Relaxed structures: Sc2InAl3N6

In Sc2InAl3N6, one Al atom in 12 (site 3 of 3) was replaced by Zn, Cd or Hg. All runs used one cell of 48 atoms, in which the atoms and the lattice relaxed.

Sc2InAl3N6 (Pmm2), relaxed in HSE06:
{"group": "Pmm2", "cell": {"a": 3.018, "b": 4.364, "c": 9.124}, "sites": [["Al", "1a", 0, 0, 0.0095], ["Al", "1a", 0, 0, 0.3191], ["Al", "1d", 0.5, 0.5, 0.1658], ["In", "1d", 0.5, 0.5, 0.4923], ["N", "1b", 0, 0.5, 0.0168], ["N", "1b", 0, 0.5, 0.3107], ["N", "1b", 0, 0.5, 0.6773], ["N", "1c", 0.5, 0, 0.1635], ["N", "1c", 0.5, 0, 0.4793], ["N", "1c", 0.5, 0, 0.8481], ["Sc", "1a", 0, 0, 0.6687], ["Sc", "1d", 0.5, 0.5, 0.8489]]}

Zn substituting for Al (site 3 of 3) in Sc2InAl3N6 (Pmm2), 1 in 12, spin-polarized, relaxed in HSE06:
{"group": "Fmm2", "cell": {"a": 8.773, "b": 12.116, "c": 18.218}, "sites": [["Al", "4a", 0, 0, 0.4578], ["Al", "8c", 0, 0.2496, 0.4576], ["Al", "16e", 0.2462, 0.1248, 0.3801], ["Al", "16e", 0.2469, 0.1246, 0.5342], ["In", "4a", 0, 0, 0.1201], ["In", "4a", 0, 0, 0.6212], ["In", "8c", 0, 0.2489, 0.6225], ["N", "8b", 0.25, 0.25, 0.115], ["N", "8b", 0.25, 0.25, 0.2981], ["N", "8b", 0.25, 0.25, 0.4565], ["N", "8c", 0, 0.1241, 0.7138], ["N", "8c", 0, 0.1245, 0.2132], ["N", "8c", 0, 0.1261, 0.3825], ["N", "8c", 0, 0.1266, 0.5315], ["N", "8c", 0, 0.1291, 0.8825], ["N", "8c", 0, 0.1291, 0.0314], ["N", "8d", 0.2337, 0, 0.4569], ["N", "8d", 0.2497, 0, 0.1146], ["N", "8d", 0.2499, 0, 0.2994], ["Sc", "4a", 0, 0, 0.2992], ["Sc", "4a", 0, 0, 0.8019], ["Sc", "8c", 0, 0.2495, 0.2985], ["Sc", "16e", 0.2495, 0.1247, 0.7095], ["Zn", "4a", 0, 0, 0.9568]]}

Zn substituting for Al (site 3 of 3) in Sc2InAl3N6 (Pmm2), 1 in 12, spin-polarized, relaxed in PBEsol:
{"group": "Fmm2", "cell": {"a": 8.759, "b": 12.13, "c": 18.232}, "sites": [["Al", "4a", 0, 0, 0.4577], ["Al", "8c", 0, 0.2496, 0.4575], ["Al", "16e", 0.2475, 0.1247, 0.3796], ["Al", "16e", 0.2484, 0.1245, 0.5343], ["In", "4a", 0, 0, 0.1207], ["In", "4a", 0, 0, 0.6218], ["In", "8c", 0, 0.249, 0.6229], ["N", "8b", 0.25, 0.25, 0.1149], ["N", "8b", 0.25, 0.25, 0.2975], ["N", "8b", 0.25, 0.25, 0.4562], ["N", "8c", 0, 0.1241, 0.7145], ["N", "8c", 0, 0.1242, 0.2142], ["N", "8c", 0, 0.1259, 0.3824], ["N", "8c", 0, 0.1262, 0.5313], ["N", "8c", 0, 0.1293, 0.0318], ["N", "8c", 0, 0.1294, 0.8821], ["N", "8d", 0.235, 0, 0.4566], ["N", "8d", 0.2496, 0, 0.1145], ["N", "8d", 0.2498, 0, 0.7989], ["Sc", "4a", 0, 0, 0.2994], ["Sc", "4a", 0, 0, 0.8019], ["Sc", "8c", 0, 0.2494, 0.2984], ["Sc", "16e", 0.2495, 0.1247, 0.7098], ["Zn", "4a", 0, 0, 0.9565]]}

Zn substituting for Al (site 3 of 3) in Sc2InAl3N6 (Pmm2), 1 in 12, spin-polarized, relaxed in r2SCAN:
{"group": "Fmm2", "cell": {"a": 8.797, "b": 12.133, "c": 18.27}, "sites": [["Al", "4a", 0, 0, 0.4578], ["Al", "8c", 0, 0.2497, 0.4576], ["Al", "16e", 0.2462, 0.1247, 0.3801], ["Al", "16e", 0.2472, 0.1245, 0.5342], ["In", "4a", 0, 0, 0.12], ["In", "4a", 0, 0, 0.6213], ["In", "8c", 0, 0.2491, 0.6224], ["N", "8b", 0.25, 0.25, 0.1147], ["N", "8b", 0.25, 0.25, 0.2983], ["N", "8b", 0.25, 0.25, 0.4564], ["N", "8c", 0, 0.1241, 0.7138], ["N", "8c", 0, 0.1244, 0.2133], ["N", "8c", 0, 0.1261, 0.3827], ["N", "8c", 0, 0.1264, 0.5313], ["N", "8c", 0, 0.1291, 0.8826], ["N", "8c", 0, 0.1291, 0.0313], ["N", "8d", 0.2339, 0, 0.4568], ["N", "8d", 0.2497, 0, 0.1142], ["N", "8d", 0.2499, 0, 0.2997], ["Sc", "4a", 0, 0, 0.2992], ["Sc", "4a", 0, 0, 0.802], ["Sc", "8c", 0, 0.2496, 0.2985], ["Sc", "16e", 0.2495, 0.1247, 0.7096], ["Zn", "4a", 0, 0, 0.9568]]}

Cd substituting for Al (site 3 of 3) in Sc2InAl3N6 (Pmm2), 1 in 12, spin-polarized, relaxed in HSE06:
48
Lattice="-6.074 -4.4776 -0.0002 6.074 -4.4776 -0.0002 0 -4.4771 9.0968" pbc="T T T"
N 1.514 -4.478 1.338
Sc 1.514 -2.215 1.349
Sc 1.514 -6.756 1.407
Sc -1.521 -6.731 1.417
N -4.56 -4.457 1.414
N -1.503 -4.468 1.415
N 4.532 -4.468 1.415
Sc -1.524 -2.254 1.417
N -3.056 -6.71 2.942
N 0.01 -2.232 2.942
Sc -0.008 -8.96 3.027
N 0.015 -6.714 2.954
N 3.014 -6.714 2.954
Sc -3.038 -4.483 3.028
Sc 0.001 -4.48 3.01
Sc 3.027 -4.48 3.01
In -4.56 -6.741 4.595
In -1.52 -6.738 4.579
In 4.548 -6.738 4.579
N -1.493 -8.948 4.713
In 1.514 -6.714 4.656
N -1.553 -4.471 4.713
N 1.514 -4.455 4.696
N 1.514 -8.954 4.789
N -0.03 -11.189 6.243
Al -0.011 -9.188 6.192
Al 3.04 -9.188 6.192
Al -3.038 -8.933 6.179
N -3.016 -6.711 6.243
N -0.124 -6.446 6.209
N 3.153 -6.446 6.209
Al -0.008 -4.456 6.179
Al -1.55 -11.297 7.601
Al 1.514 -11.244 7.602
N 1.514 -9.176 7.604
N -1.423 -8.818 7.615
N 4.451 -8.818 7.615
N -4.56 -8.718 7.614
Al -1.495 -6.819 7.601
Cd 1.514 -6.791 7.59
N -0.026 -11.178 8.972
N -2.942 -10.981 9.008
Al -0.001 -9.152 9.017
Al 3.029 -9.152 9.017
Al -3.031 -8.952 9.019
N -3.02 -6.701 8.972
N -0.104 -6.503 9.008
Al -0.015 -4.474 9.02

Cd substituting for Al (site 3 of 3) in Sc2InAl3N6 (Pmm2), 1 in 12, spin-polarized, relaxed in PBEsol:
48
Lattice="-6.0888 -4.4441 0.0005 6.0888 -4.4441 0.0005 0 -4.4452 9.1195" pbc="T T T"
Sc -1.519 -6.678 1.423
Sc 1.518 -6.695 1.404
N -4.571 -4.432 1.418
N -1.513 -4.438 1.432
N 1.518 -4.442 1.363
N 4.548 -4.438 1.432
Sc -1.534 -2.234 1.423
Sc 1.518 -2.209 1.351
N -3.066 -6.661 2.935
N 0.016 -6.665 2.943
N 3.019 -6.665 2.943
N 0.013 -2.217 2.934
Sc -0.005 -8.893 3.025
Sc -3.048 -4.449 3.025
Sc 0.002 -4.445 3.018
Sc 3.033 -4.445 3.018
In -4.571 -6.683 4.604
In -1.53 -6.681 4.578
In 4.566 -6.681 4.578
N -1.502 -8.883 4.729
In 1.518 -6.668 4.653
N -1.551 -4.439 4.729
N 1.518 -4.43 4.718
N 1.518 -8.885 4.794
Al -0.013 -9.071 6.205
Al 3.049 -9.071 6.205
Al -3.044 -8.871 6.197
N -0.128 -6.453 6.218
N 3.164 -6.453 6.218
Al -0.009 -4.427 6.196
N -0.025 -11.106 6.263
N -3.028 -6.662 6.263
Al -1.538 -11.189 7.624
Al 1.518 -11.148 7.623
N 1.518 -9.095 7.633
N -1.454 -8.784 7.644
N 4.489 -8.784 7.644
N -4.571 -8.672 7.639
Al -1.515 -6.745 7.623
Cd 1.518 -6.729 7.614
N -0.022 -11.099 8.998
N -2.944 -10.951 9.039
Al -3.04 -8.882 9.05
N -3.031 -6.655 8.998
N -0.109 -6.507 9.039
Al -0.013 -4.438 9.049
Al -0.006 -9.039 9.053
Al 3.041 -9.039 9.053

Cd substituting for Al (site 3 of 3) in Sc2InAl3N6 (Pmm2), 1 in 12, spin-polarized, relaxed in r2SCAN:
48
Lattice="-6.0839 -4.4974 0.0005 6.0839 -4.4974 0.0005 0 -4.4984 9.1194" pbc="T T T"
N 1.517 -4.498 1.336
Sc 1.517 -2.226 1.348
Sc -1.524 -6.765 1.422
Sc 1.517 -6.792 1.414
N -4.567 -4.476 1.415
N -1.505 -4.487 1.416
N 4.538 -4.487 1.416
Sc -1.526 -2.267 1.421
N -3.062 -6.739 2.948
N 0.011 -2.242 2.948
Sc -0.008 -9.002 3.036
N 0.016 -6.744 2.962
N 3.017 -6.744 2.962
Sc -3.043 -4.504 3.035
Sc 0.002 -4.501 3.015
Sc 3.031 -4.501 3.015
In -4.567 -6.772 4.604
In -1.522 -6.768 4.59
In 4.555 -6.768 4.59
N -1.496 -8.987 4.731
In 1.517 -6.746 4.673
N -1.555 -4.49 4.73
N 1.517 -4.474 4.714
N 1.517 -8.995 4.809
Al -0.01 -9.235 6.211
Al 3.043 -9.235 6.211
Al -3.043 -8.977 6.194
N -0.13 -6.467 6.224
N 3.163 -6.467 6.224
Al -0.007 -4.48 6.193
N -0.029 -11.236 6.263
N -3.022 -6.738 6.263
Al -1.556 -11.355 7.621
Al 1.517 -11.299 7.622
N 1.517 -9.22 7.625
N -4.567 -8.757 7.633
N -1.421 -8.85 7.636
N 4.454 -8.85 7.636
Al -1.495 -6.858 7.62
Cd 1.517 -6.828 7.611
N -0.026 -11.226 8.992
N -2.941 -11.015 9.031
Al 0 -9.206 9.039
Al 3.033 -9.206 9.039
Al -3.035 -8.996 9.043
N -3.025 -6.729 8.991
N -0.11 -6.517 9.031
Al -0.016 -4.498 9.042

Hg substituting for Al (site 3 of 3) in Sc2InAl3N6 (Pmm2), 1 in 12, spin-polarized, relaxed in HSE06:
48
Lattice="-6.0735 -4.5113 -0.0004 6.0735 -4.5113 -0.0004 0 -4.5105 9.0831" pbc="T T T"
N 1.519 -4.511 1.316
Sc 1.519 -2.219 1.343
Sc -1.521 -6.786 1.415
Sc 1.519 -6.817 1.408
N -4.555 -4.482 1.413
N -1.495 -4.497 1.409
N 4.532 -4.497 1.409
Sc -1.515 -2.274 1.415
N -3.055 -6.756 2.93
N 0.02 -6.761 2.945
N 3.017 -6.761 2.945
N 0.018 -2.245 2.93
Sc -0.006 -9.028 3.022
Sc -3.031 -4.517 3.022
Sc 0.005 -4.513 2.996
Sc 3.032 -4.513 2.996
In -4.555 -6.795 4.576
In -1.51 -6.793 4.564
In 1.519 -6.759 4.642
In 4.547 -6.793 4.564
N -1.488 -9.014 4.693
N -1.548 -4.503 4.694
N 1.519 -4.482 4.676
N 1.519 -9.018 4.783
N -0.036 -11.278 6.218
Al -0.004 -9.283 6.176
Al 3.041 -9.283 6.176
Al -3.036 -8.988 6.156
N -3.001 -6.767 6.219
N -0.12 -6.457 6.196
N 3.157 -6.457 6.196
Al 0 -4.476 6.156
Al -1.551 -11.392 7.581
Al 1.519 -11.332 7.582
N 1.519 -9.314 7.584
N -1.392 -8.862 7.598
N 4.429 -8.862 7.598
N -4.555 -8.743 7.593
Al -1.486 -6.88 7.581
Hg 1.519 -6.848 7.584
N -0.029 -11.273 8.957
N -2.927 -11.012 8.989
Al 0.009 -9.259 8.993
Al 3.029 -9.259 8.993
Al -3.022 -8.997 9.002
N -3.007 -6.761 8.958
N -0.109 -6.5 8.989
Al -0.014 -4.486 9.002

Hg substituting for Al (site 3 of 3) in Sc2InAl3N6 (Pmm2), 1 in 12, spin-polarized, relaxed in PBEsol:
48
Lattice="-6.0845 -4.4913 0.0006 6.0846 -4.4913 0.0005 0 -4.4925 9.0972" pbc="T T T"
N 1.521 -4.49 1.334
Sc 1.521 -2.217 1.341
Sc -1.521 -6.756 1.422
Sc 1.521 -6.782 1.409
N -4.563 -4.467 1.418
N -1.501 -4.48 1.423
N 4.543 -4.48 1.423
Sc -1.521 -2.265 1.421
N -3.063 -6.728 2.92
N 0.022 -6.732 2.934
N 3.021 -6.732 2.934
N 0.021 -2.237 2.919
Sc -0.005 -8.99 3.019
Sc -3.037 -4.498 3.018
Sc 0.007 -4.493 3.001
Sc 3.036 -4.493 3.001
In -4.563 -6.758 4.576
In -1.516 -6.76 4.557
In 4.559 -6.76 4.557
In 1.521 -6.734 4.64
N -1.493 -8.977 4.705
N -1.549 -4.486 4.704
N 1.521 -4.466 4.687
N 1.521 -8.977 4.789
N -0.033 -11.232 6.232
Al -0.008 -9.217 6.183
Al 3.05 -9.216 6.183
Al -3.044 -8.946 6.166
N -3.009 -6.741 6.231
N -0.122 -6.454 6.202
N 3.165 -6.454 6.202
Al 0.002 -4.455 6.165
Al -1.544 -11.327 7.597
Al 1.521 -11.277 7.598
N 1.521 -9.267 7.605
N -1.409 -8.841 7.617
N 4.451 -8.841 7.617
N -4.563 -8.715 7.61
Al -1.498 -6.835 7.597
Hg 1.521 -6.824 7.605
N -0.026 -11.228 8.975
N -2.926 -10.987 9.011
Al 0.005 -9.197 9.022
Al 3.037 -9.196 9.022
Al -3.03 -8.955 9.022
N -3.016 -6.736 8.974
N -0.116 -6.495 9.011
Al -0.012 -4.464 9.022

Hg substituting for Al (site 3 of 3) in Sc2InAl3N6 (Pmm2), 1 in 12, spin-polarized, relaxed in r2SCAN:
48
Lattice="-6.0848 -4.5324 0.0001 6.0848 -4.5324 0.0001 0 -4.5326 9.1052" pbc="T T T"
N 1.521 -4.532 1.312
Sc 1.521 -2.228 1.341
Sc 1.521 -6.855 1.416
Sc -1.525 -6.821 1.42
N -4.563 -4.501 1.412
N -1.496 -4.517 1.411
N 4.539 -4.517 1.411
Sc -1.518 -2.288 1.42
N -3.062 -6.787 2.934
N 0.02 -2.254 2.934
Sc -0.006 -9.072 3.031
N 0.022 -6.793 2.953
N 3.021 -6.793 2.953
Sc -3.036 -4.54 3.031
Sc 0.006 -4.535 3
Sc 3.037 -4.535 3
In -4.563 -6.828 4.584
In -1.512 -6.826 4.572
In 4.555 -6.826 4.572
N -1.491 -9.056 4.71
In 1.521 -6.792 4.659
N -1.552 -4.524 4.71
N 1.521 -4.501 4.692
N 1.521 -9.062 4.805
N -0.036 -11.33 6.237
Al -0.002 -9.336 6.194
Al 3.045 -9.336 6.194
Al -3.043 -9.029 6.168
N -3.006 -6.798 6.237
N -0.128 -6.474 6.212
N 3.171 -6.474 6.212
Al 0.001 -4.497 6.168
Al -1.557 -11.453 7.6
Al 1.521 -11.391 7.602
N 1.521 -9.369 7.606
N -1.385 -8.895 7.618
N 4.428 -8.895 7.618
N -4.563 -8.781 7.611
Al -1.485 -6.921 7.6
Hg 1.521 -6.886 7.607
N -0.029 -11.327 8.976
N -2.924 -11.044 9.012
Al 0.012 -9.317 9.015
Al 3.031 -9.317 9.015
Al -3.027 -9.04 9.025
N -3.013 -6.795 8.976
N -0.118 -6.512 9.012
Al -0.015 -4.508 9.025
